Relaxed structures: Ga2AlPSb2

In Ga2AlPSb2, one Sb atom in 12 (site 4 of 4) was replaced by As or Sn. All runs used one cell of 36 atoms, in which the atoms and the lattice relaxed.

Ga2AlPSb2 (P1), relaxed in PBEsol:
36
Lattice="-1.9136 -4.1695 8.1172 -7.1689 -2.0857 -8.116 9.0842 -6.2577 -0.003" pbc="T T T"
Sb -2.962 -4.172 -7.119
Ga -1.431 -6.257 -6.774
P 2.862 -8.342 -5.743
Al -5.001 -4.17 -5.457
Sb -0.391 -6.258 -4.376
Ga 1.138 -8.344 -4.007
Sb 5.176 -6.257 -3.071
Sb -3.908 -4.171 -3.069
Ga -2.39 -6.256 -2.698
Ga -2.391 -2.085 -2.697
P 1.924 -8.342 -1.702
P -7.16 -6.255 -1.699
P 1.923 -4.171 -1.701
Ga 3.167 -6.256 -1.404
Ga -5.916 -4.169 -1.401
Sb -1.334 -10.428 -0.318
Sb -1.334 -6.257 -0.318
Sb -1.335 -2.086 -0.317
Al 0.22 -8.343 0.042
Al -8.864 -6.256 0.045
Al 0.219 -4.172 0.043
Sb 4.207 -6.257 0.996
Sb -4.876 -4.171 0.999
Ga 5.738 -8.342 1.341
Ga -3.345 -6.256 1.343
P 0.948 -8.341 2.374
P 0.948 -4.17 2.375
Al 2.169 -10.426 2.658
Al 2.168 -6.255 2.658
Sb 6.778 -8.344 3.739
Sb -2.305 -6.257 3.742
Ga -0.776 -8.342 4.111
Ga -0.777 -4.171 4.112
Sb 3.262 -6.256 5.046
Ga 4.779 -8.341 5.417
Ga 1.253 -6.254 6.714

As substituting for Sb (site 4 of 4) in Ga2AlPSb2 (P1), 1 in 12, relaxed in PBEsol:
36
Lattice="-1.9046 -4.1516 8.0822 -7.1387 -2.0769 -8.0819 9.0447 -6.2305 -0.0021" pbc="T T T"
Sb -2.945 -4.139 -7.067
Ga -1.412 -6.237 -6.741
P 2.889 -8.293 -5.724
Al -4.983 -4.159 -5.414
Sb -0.378 -6.24 -4.348
Ga 1.158 -8.319 -4.001
Sb -3.903 -4.152 -3.018
Ga -2.378 -6.227 -2.68
Ga -2.366 -2.082 -2.683
P 1.92 -8.317 -1.68
P -7.122 -6.225 -1.654
P 1.906 -4.146 -1.713
Ga 3.151 -6.225 -1.434
Ga -5.856 -4.153 -1.285
Sb -1.318 -10.383 -0.317
Sb -1.37 -6.213 -0.291
Sb -1.369 -2.096 -0.291
Al 0.206 -8.289 0.047
Al 0.214 -4.154 0.037
Al -8.841 -6.247 0.063
Sb 4.189 -6.245 0.966
As -4.88 -4.152 0.986
Ga 5.613 -8.416 1.316
Ga -3.425 -6.114 1.328
P 0.986 -8.32 2.344
P 0.938 -4.152 2.368
Al 2.269 -10.381 2.566
Al 2.164 -6.222 2.636
Sb 6.737 -8.314 3.691
Sb -2.299 -6.214 3.701
Ga -0.759 -8.305 4.055
Ga -0.767 -4.142 4.119
Sb 3.269 -10.384 4.99
Sb 3.247 -6.228 5.025
Ga 4.769 -8.301 5.393
Ga 1.248 -6.231 6.699

Sn substituting for Sb (site 4 of 4) in Ga2AlPSb2 (P1), 1 in 12, relaxed in PBEsol:
36
Lattice="-1.9068 -4.1727 8.0979 -7.2186 -2.0787 -8.1101 9.1173 -6.2395 0.0242" pbc="T T T"
Sb -2.981 -4.145 -7.106
Ga -1.461 -6.238 -6.759
P 2.836 -8.326 -5.707
Al -5.038 -4.159 -5.452
Sb -0.412 -6.235 -4.367
Ga 1.117 -8.323 -3.979
Sb 5.179 -6.242 -3.053
Sb -3.937 -4.157 -3.06
Ga -2.415 -6.235 -2.684
Ga -2.408 -2.08 -2.695
P 1.924 -8.319 -1.696
P -7.193 -6.245 -1.724
P 1.938 -4.163 -1.681
Ga 3.173 -6.249 -1.37
Ga -5.952 -4.163 -1.365
Sb -1.347 -10.409 -0.316
Sb -1.341 -6.252 -0.309
Sb -1.334 -2.07 -0.319
Al -8.886 -6.248 0.025
Al 0.221 -4.163 0.049
Al 0.229 -8.329 0.053
Sb 4.244 -6.26 1.019
Sn -4.914 -4.168 1
Ga 5.755 -8.38 1.348
Ga -3.372 -6.206 1.334
P 0.939 -8.323 2.39
P 0.957 -4.165 2.377
Al 2.157 -10.416 2.654
Al 2.179 -6.249 2.663
Sb 6.81 -8.324 3.74
Sb -2.312 -6.261 3.719
Ga -0.775 -8.329 4.127
Ga -0.78 -4.175 4.099
Sb 3.29 -6.247 5.049
Ga 4.803 -8.339 5.413
Ga 1.265 -6.243 6.71
